Ca2Mg2Fe6O13 (Pm)

The starting structure is that of Ca4Bi6O13 (Pm), with Bi replaced by Fe, and the Ca on one of its sites replaced by Mg.

VASP relaxed the atoms and the lattice in PBE+U, with PBE PAW potentials (O, Mg, Ca_pv, Fe_pv), a 520 eV cutoff, Gaussian smearing of 0.05 eV, U = 5.3 eV on Fe d and 5×4×3 k-points along the computed cell's own vectors. r2SCAN was run once at that geometry, with no U, from the same starting spins. The spins are collinear and spin–orbit coupling is left out, so no moment has an orbital part. An atom's moment is the part within a sphere round it, so the atoms' moments needn't add up to the cell's. In a test, such moments on V to Ni lay typically 0.2 to 0.4 μB from measured ordered moments. In a test, a search of spin orders like the one below ended with antiparallel spins for three in four known antiferromagnets, and with parallel ones for seven in eight ferromagnets.

Computing times, on virtual CPUs of a shared Intel Xeon server
Method | k-points | Work | Runs | Total CPU time
PBE+U (VASP) | 5×4×3 | 1 cell of 23 atoms, relaxed | 17 | 16 h
r2SCAN (VASP) | 5×4×3 | 1 cell of 23 atoms, fixed geometry | 1 | 82 min
A total includes any relaxation, mostly from another method's geometry, and further runs for band edges, spin states, other properties or references, whose cells and meshes can differ.

The PBE+U formation energy is against the pure elements, each relaxed by the same method but with no U on Fe. It includes the fitted corrections of Wang et al. (2021) that the Materials Project uses: −0.687 eV for each O and −2.256 eV for each Fe. In a test on known compounds, such values lay typically 0.05 eV per atom from measured enthalpies, and over 0.18 in one case of ten. It doesn't show whether the crystal is stable against other compounds.

The crystal is monoclinic, Pm (No. 6), with a = 5.420 Å, b = 6.205 Å, c = 8.556 Å, β = 99.7°. These and the sites are of the conventional cell, and the computed one has 23 atoms.

Element | Site | Position | Spin moment in PBE+U (μB) | Spin moment in r2SCAN (μB)
O | 1b | 0.9405, 1/2, 0.5794 | 0.13 | 0.15
O | 1b | 0.3781, 1/2, 0.4576 | 0.14 | 0.19
O | 1a | 0.3846, 0, 0.4559 | 0.15 | 0.20
O | 1a | 0.9531, 0, 0.5678 | 0.18 | 0.21
O | 2c | 0.5848, 0.2215, 0.7547 | 0.07 | 0.10
O | 2c | 0.9752, 0.2498, 0.2658 | 0.24 | 0.29
O | 2c | 0.0984, 0.2501, 0.8448 | 0.02 | 0.03
O | 2c | 0.3928, 0.2386, 0.1605 | −0.01 | 0.00
O | 1b | 0.6658, 1/2, 0.9780 | −0.21 | −0.22
Mg | 2c | 0.2244, 0.2490, 0.5810 | 0.00 | 0.00
Ca | 2c | 0.6807, 0.2514, 0.4141 | 0.02 | 0.02
Fe | 1a | 0.1854, 0, 0.2455 | 4.23 | 3.96
Fe | 1a | 0.8566, 0, 0.7686 | 4.19 | 3.95
Fe | 1b | 0.8470, 1/2, 0.7896 | 4.26 | 4.06
Fe | 1b | 0.1757, 1/2, 0.2441 | 4.23 | 3.99
Fe | 2c | 0.4396, 0.2626, 0.9499 | −4.13 | −3.81

Property | Method and value
Net spin moment of the 23-atom cell | PBE+U gives 10.00 μB, r2SCAN gives 10.07 μB
Formation energy | PBE+U gives −2.043 eV/atom
Volume | PBE+U gives 12.33 Å³ per atom

In PBE+U the state given has antiparallel spins that don't cancel, and a gap at the computed k-points. Its spins started with sizes of 5 μB on Fe. The crystal was first relaxed from a start with parallel spins, and two other patterns of signs were then tried at that geometry. The lower lay 53 meV per atom of Fe below the first state, so it was relaxed in its turn and is the one given. The first had parallel spins, with a net moment of 28.00 μB for this cell. An order that wasn't tried may lie lower. The relaxation kept the symmetry of the atoms and their starting spins. Any distortions of under 0.02 Å were then averaged out.